Relaxed structures: Ga2Se2Te

In Ga2Se2Te, one Ga atom in 12 was replaced by Al, Cd or Pb. All runs used one cell of 30 atoms, in which the atoms and the lattice relaxed.

Ga2Se2Te (I41md), relaxed in PBEsol (GPAW):
{"group": "I4_1md", "cell": {"a": 7.275, "c": 10.731}, "sites": [["Ga", "8b", 0, 0.2255, 0.9997], ["Se", "8b", 0, 0.2473, 0.2259], ["Te", "4a", 0, 0, 0.5991]]}

Al substituting for Ga in Ga2Se2Te (I41md), 1 in 12, relaxed in r2SCAN (VASP):
30
Lattice="-7.34 0 0 0 -7.332 0.0046 3.67 3.6558 16.2138" pbc="T T T"
Al 0 -5.728 0.015
Ga 0 -1.661 0.014
Te -3.67 -3.665 1.107
Se 0 -5.485 2.406
Se 0 -1.844 2.433
Ga -5.685 -3.666 2.701
Ga -1.655 -3.666 2.701
Te -3.67 -0.023 3.81
Se -5.491 -3.684 5.119
Se -1.849 -3.684 5.119
Ga -3.67 -5.337 5.404
Ga -3.67 -2.035 5.411
Te 0 -0.011 6.519
Se -3.67 -5.525 7.821
Se -3.67 -1.833 7.828
Ga -5.323 -0.012 8.112
Ga -2.017 -0.012 8.112
Te 0 -3.655 9.221
Se -1.822 0.006 10.528
Se 1.822 0.006 10.528
Ga 0 -1.641 10.821
Ga 0 1.659 10.806
Te -3.67 -3.638 11.916
Se 0 -1.838 13.238
Se 0 1.856 13.222
Ga -1.655 -3.657 13.511
Ga 1.655 -3.657 13.511
Te -3.67 -0.026 14.648
Se -1.851 -3.674 15.933
Se 1.851 -3.674 15.933

Al substituting for Ga in Ga2Se2Te (I41md), 1 in 12, relaxed in PBEsol (GPAW):
30
Lattice="-7.2762 0 0 0 -7.2697 0.0081 3.6381 3.617 16.0837" pbc="T T T"
Al 0 -5.675 0.017
Ga 0 -1.648 0.01
Te -3.638 -3.645 1.059
Se 0 -5.478 2.416
Se 0 -1.8 2.438
Ga -5.634 -3.639 2.677
Ga -1.643 -3.639 2.677
Te -3.638 -0.017 3.738
Se -5.477 -3.649 5.104
Se -1.8 -3.649 5.104
Ga -3.638 -5.289 5.361
Ga -3.638 -2.009 5.36
Te 0 -0.01 6.426
Se -3.638 -5.443 7.789
Se -3.638 -1.848 7.787
Ga -5.279 -0.01 8.041
Ga -1.997 -0.01 8.041
Te 0 -3.635 9.109
Se -1.839 -0.003 10.468
Se 1.839 -0.003 10.468
Ga 0 -1.641 10.729
Ga 0 1.637 10.716
Te -3.638 -3.606 11.786
Se 0 1.795 13.142
Se 0 -1.801 13.158
Ga -1.643 -3.638 13.404
Ga 1.643 -3.638 13.404
Te -3.638 -0.034 14.491
Se -1.802 -3.65 15.836
Se 1.802 -3.65 15.836

Cd substituting for Ga in Ga2Se2Te (I41md), 1 in 12, relaxed in r2SCAN (VASP):
30
Lattice="-7.2916 0 0 0 -7.3976 -0.0672 3.6458 3.8472 16.4289" pbc="T T T"
Te -3.646 -3.782 1.18
Se 0 -1.893 2.326
Se 0 -5.54 2.575
Ga -5.68 -3.72 2.763
Ga -1.612 -3.72 2.763
Te -3.646 0.158 3.922
Se -5.457 -3.557 5.18
Se -1.835 -3.557 5.18
Ga -3.646 -5.218 5.463
Ga -3.646 -1.902 5.469
Te 0 0.121 6.596
Se -3.646 -5.467 7.876
Se -3.646 -1.724 7.894
Ga -5.289 0.099 8.202
Ga -2.003 0.099 8.202
Te 0 -3.597 9.304
Se -1.811 0.08 10.619
Se 1.811 0.08 10.619
Ga 0 -1.588 10.921
Ga 0 1.746 10.925
Te -3.646 -3.574 12.024
Se 0 -1.814 13.329
Se 0 1.91 13.332
Ga -1.639 -3.657 13.641
Ga 1.639 -3.657 13.641
Te -3.646 0.283 14.565
Se -1.763 3.7 16.097
Se 1.763 3.7 16.097
Ga -3.646 2.141 16.32
Cd -3.646 -1.758 16.363

Cd substituting for Ga in Ga2Se2Te (I41md), 1 in 12, relaxed in PBEsol (GPAW):
30
Lattice="-7.2138 0 0 0 -7.3077 -0.0633 3.6069 3.7932 16.2754" pbc="T T T"
Te -3.607 -3.754 1.115
Se 0 -1.843 2.328
Se 0 -5.532 2.54
Ga -5.612 -3.691 2.726
Ga -1.602 -3.691 2.726
Te -3.607 0.17 3.832
Se -5.439 -3.513 5.151
Se -1.775 -3.513 5.151
Ga -3.607 -5.156 5.417
Ga -3.607 -1.87 5.401
Te 0 0.124 6.486
Se -3.607 -5.363 7.839
Se -3.607 -1.746 7.837
Ga -5.238 0.093 8.123
Ga -1.976 0.093 8.123
Te 0 -3.57 9.185
Se -1.831 0.068 10.552
Se 1.831 0.068 10.552
Ga 0 -1.583 10.818
Ga 0 1.717 10.841
Te -3.607 -3.543 11.879
Se 0 -1.756 13.237
Se 0 1.838 13.259
Ga -1.625 -3.615 13.523
Ga 1.625 -3.615 13.523
Te -3.607 0.273 14.38
Se -1.716 3.679 15.988
Se 1.716 3.679 15.988
Cd -3.607 -1.724 16.196
Ga -3.607 2.104 16.166

Pb substituting for Ga in Ga2Se2Te (I41md), 1 in 12, spin-polarized, relaxed in r2SCAN (VASP):
30
Lattice="-7.3697 0 0 0 -7.4216 -0.0671 3.6849 3.8596 16.4508" pbc="T T T"
Te -3.685 -3.815 1.237
Se 0 -2.038 2.223
Se 0 -5.65 2.76
Ga -5.733 -3.807 2.809
Ga -1.637 -3.807 2.809
Te -3.685 0.181 3.957
Se -5.502 -3.552 5.211
Se -1.868 -3.552 5.211
Ga -3.685 -5.22 5.504
Ga -3.685 -1.893 5.48
Te 0 0.133 6.633
Se -3.685 -5.486 7.913
Se -3.685 -1.71 7.908
Ga -5.342 0.106 8.217
Ga -2.028 0.106 8.217
Te 0 -3.622 9.313
Se -1.813 0.072 10.635
Se 1.813 0.072 10.635
Ga 0 -1.6 10.911
Ga 0 1.743 10.933
Te -3.685 -3.692 12.096
Se 0 -1.819 13.332
Se 0 1.938 13.349
Ga -1.624 -3.666 13.659
Ga 1.624 -3.666 13.659
Te -3.685 0.545 14.273
Se -1.768 3.706 16.133
Se 1.768 3.706 16.133
Ga -3.685 2.19 16.245
Pb -3.685 -1.661 16.363

Pb substituting for Ga in Ga2Se2Te (I41md), 1 in 12, spin-polarized, relaxed in PBEsol (GPAW):
30
Lattice="-7.3099 0 0 0 -7.3249 -0.0658 3.655 3.8078 16.3013" pbc="T T T"
Te -3.655 -3.805 1.194
Se 0 -2.03 2.191
Se 0 -5.674 2.766
Ga -5.688 -3.812 2.782
Ga -1.622 -3.812 2.782
Te -3.655 0.238 3.868
Se -5.496 -3.474 5.185
Se -1.814 -3.474 5.185
Ga -3.655 -1.829 5.398
Ga -3.655 -5.115 5.464
Te 0 0.178 6.523
Se -3.655 -1.71 7.838
Se -3.655 -5.361 7.881
Ga -5.303 0.118 8.132
Ga -2.007 0.118 8.132
Te 0 -3.606 9.188
Se -1.833 0.055 10.563
Se 1.833 0.055 10.563
Ga 0 -1.6 10.797
Ga 0 1.705 10.857
Te -3.655 -3.778 11.976
Se 0 -1.762 13.225
Se 0 1.86 13.286
Ga -1.606 -3.624 13.554
Ga 1.606 -3.624 13.554
Te -3.655 0.585 14.043
Se -1.736 3.702 16.032
Se 1.736 3.702 16.032
Ga -3.655 2.171 16.064
Pb -3.655 -1.579 16.225
